Relaxed structures: NaAlSi

In NaAlSi, every Na atom was replaced by Li or Mg. Each began in the structure of NaAlSi, and the atoms and the lattice relaxed within its symmetry.

NaAlSi (P4/nmm), relaxed in rev-vdW-DF2 (VASP):
{"group": "P4/nmm", "origin": 2, "cell": {"a": 4.119, "c": 7.296}, "sites": [["Al", "2a", 0.25, 0.75, 0], ["Na", "2c", 0.25, 0.25, 0.3646], ["Si", "2c", 0.25, 0.25, 0.7891]]}

LiAlSi (P4/nmm), relaxed in PBEsol (our DFT code):
{"group": "P4/nmm", "origin": 2, "cell": {"a": 3.978, "c": 6.616}, "sites": [["Al", "2a", 0.25, 0.75, 0], ["Li", "2c", 0.25, 0.25, 0.3599], ["Si", "2c", 0.25, 0.25, 0.7607]]}

MgAlSi (P4/nmm), relaxed in PBEsol (our DFT code):
{"group": "P4/nmm", "origin": 2, "cell": {"a": 3.965, "c": 6.805}, "sites": [["Al", "2a", 0.25, 0.75, 0], ["Mg", "2c", 0.25, 0.25, 0.3558], ["Si", "2c", 0.25, 0.25, 0.7557]]}

MgAlSi (P4/nmm), relaxed in rev-vdW-DF2 (VASP):
{"group": "P4/nmm", "origin": 2, "cell": {"a": 3.985, "c": 6.822}, "sites": [["Al", "2a", 0.25, 0.75, 0], ["Mg", "2c", 0.25, 0.25, 0.3564], ["Si", "2c", 0.25, 0.25, 0.7551]]}

MgAlSi (P4/nmm), relaxed in r2SCAN (our DFT code):
{"group": "P4/nmm", "origin": 2, "cell": {"a": 3.964, "c": 6.78}, "sites": [["Al", "2a", 0.25, 0.75, 0], ["Mg", "2c", 0.25, 0.25, 0.3534], ["Si", "2c", 0.25, 0.25, 0.7551]]}

MgAlSi (P4/nmm), relaxed in WC (SIESTA):
{"group": "P4/nmm", "origin": 2, "cell": {"a": 3.982, "c": 6.836}, "sites": [["Al", "2a", 0.25, 0.75, 0], ["Mg", "2c", 0.25, 0.25, 0.3553], ["Si", "2c", 0.25, 0.25, 0.7565]]}

MgAlSi (P4/nmm), held on the lattice of NaAlSi, relaxed in PBEsol (our DFT code):
{"group": "P4/nmm", "origin": 2, "cell": {"a": 4.106, "c": 7.3}, "sites": [["Al", "2a", 0.25, 0.75, 0], ["Mg", "2c", 0.25, 0.25, 0.3565], ["Si", "2c", 0.25, 0.25, 0.7681]]}

MgAlSi (P4/nmm), held on the lattice of NaAlSi, relaxed in r2SCAN (our DFT code):
{"group": "P4/nmm", "origin": 2, "cell": {"a": 4.112, "c": 7.316}, "sites": [["Al", "2a", 0.25, 0.75, 0], ["Mg", "2c", 0.25, 0.25, 0.3541], ["Si", "2c", 0.25, 0.25, 0.7686]]}
